Crystal record: Pb3ZrSn2O9 (P-3m1)

Pb3ZrSn2O9 was modelled from Pb3ZrTi2O9 (P-3m1; itself made from PbTiO3 by substitution) by replacing Ti by Sn.

VASP relaxed the cell in PBE, with PBE PAW potentials (O, Zr_sv, Sn_d, Pb_d), a 520 eV cutoff, Gaussian smearing of 0.02 eV. That geometry also served for the hybrid PBE0 (our DFT code). A copy was also relaxed with the machine-learned potential MACE-MPA-0.

Computing times, on virtual CPUs of a shared Intel Xeon (Granite Rapids) server
Method | k-points | One run
PBE (VASP) | 5×5×4 | not given
r2SCAN+rVV10 (our DFT code) | 5×5×4 | 83 s on 4 CPUs
PBE0 (our DFT code) | 3×3×2 | 95 s on 4 CPUs
MACE-MPA-0 | n/a | under 1 s on 1 CPU
One run is the wall time to compute the 15-atom cell from scratch, at fixed geometry with those k-points, plus any analysis of its bands, orbitals and charges, which differs between methods.

A machine-learned potential finds that this structure, once disturbed, distorts and gains at least 30 meV per atom. The PBE0 k-mesh misses a band edge, which was reached by a step of 0.53 eV along the PBE bands. Spin-orbit coupling is left out of the properties listed below, though the crystal holds Pb.

Property | Method and value
Band gap (eV) | PBE gives 2.56, PBE0 gives 4.63
Formation energy (eV/atom) | PBE gives −1.742, MACE-MPA-0 gives −1.861
Volume per atom (Å³) | PBE gives 14.28, MACE-MPA-0 gives 14.35
Harmonic-mean electron mass (m_e) | PBE gives 0.318

In PBE the gap is indirect; the valence edge is mainly O p; the conduction edge is mainly Pb p.

At 0 K, PBE in our DFT code finds it unstable, with imaginary vibration at the zone centre (down to 118i cm⁻¹).

The crystal is trigonal (P-3m1). Its primitive cell in POSCAR format:
Pb3ZrSn2O9
1.0
5.8653 0 0
-2.9327 5.0795 0
0 0 7.1899
O Sn Zr Pb
9 2 1 3
Direct
0.6685 0.8343 0.329
0.1657 0.3315 0.329
0.8343 0.1657 0.671
0 0.5 0
0.5 0 0
0.1657 0.8343 0.329
0.3315 0.1657 0.671
0.8343 0.6685 0.671
0.5 0.5 0
0.3333 0.6667 0.1712
0.6667 0.3333 0.8288
0 0 0.5
0.6667 0.3333 0.312
0 0 0
0.3333 0.6667 0.688